Relaxed structures: ScIn3N4

In ScIn3N4, every Sc atom was replaced by Ga or Y. Each began in the structure of ScIn3N4, and the atoms and the lattice relaxed within its symmetry.

ScIn3N4 (Pm-3m), relaxed in LDA (VASP):
{"group": "Pm-3m", "cell": {"a": 4.576}, "sites": [["In", "3d", 0, 0, 0.5], ["N", "1a", 0, 0, 0], ["N", "3c", 0, 0.5, 0.5], ["Sc", "1b", 0.5, 0.5, 0.5]]}

ScIn3N4 (Pm-3m), relaxed in MS2 (VASP):
{"group": "Pm-3m", "cell": {"a": 4.62}, "sites": [["In", "3d", 0, 0, 0.5], ["N", "1a", 0, 0, 0], ["N", "3c", 0, 0.5, 0.5], ["Sc", "1b", 0.5, 0.5, 0.5]]}

In3GaN4 (Pm-3m), unstable to distortion according to a learned potential, relaxed in r2SCAN (VASP):
{"group": "Pm-3m", "cell": {"a": 4.578}, "sites": [["Ga", "1b", 0.5, 0.5, 0.5], ["In", "3d", 0, 0, 0.5], ["N", "1a", 0, 0, 0], ["N", "3c", 0, 0.5, 0.5]]}

YIn3N4 (Pm-3m), relaxed in r2SCAN (VASP):
{"group": "Pm-3m", "cell": {"a": 4.732}, "sites": [["In", "3d", 0, 0, 0.5], ["N", "1a", 0, 0, 0], ["N", "3c", 0, 0.5, 0.5], ["Y", "1b", 0.5, 0.5, 0.5]]}

YIn3N4 (Pm-3m), relaxed in MS2 (VASP):
{"group": "Pm-3m", "cell": {"a": 4.724}, "sites": [["In", "3d", 0, 0, 0.5], ["N", "1a", 0, 0, 0], ["N", "3c", 0, 0.5, 0.5], ["Y", "1b", 0.5, 0.5, 0.5]]}

YIn3N4 (Pm-3m), held on the lattice of ScIn3N4, relaxed in r2SCAN (VASP):
{"group": "Pm-3m", "cell": {"a": 4.63}, "sites": [["In", "3d", 0, 0, 0.5], ["N", "1a", 0, 0, 0], ["N", "3c", 0, 0.5, 0.5], ["Y", "1b", 0.5, 0.5, 0.5]]}

YIn3N4 (Pm-3m), held on the lattice of ScIn3N4, relaxed in PBEsol (Quantum ESPRESSO):
{"group": "Pm-3m", "cell": {"a": 4.605}, "sites": [["In", "3d", 0, 0, 0.5], ["N", "1a", 0, 0, 0], ["N", "3c", 0, 0.5, 0.5], ["Y", "1b", 0.5, 0.5, 0.5]]}
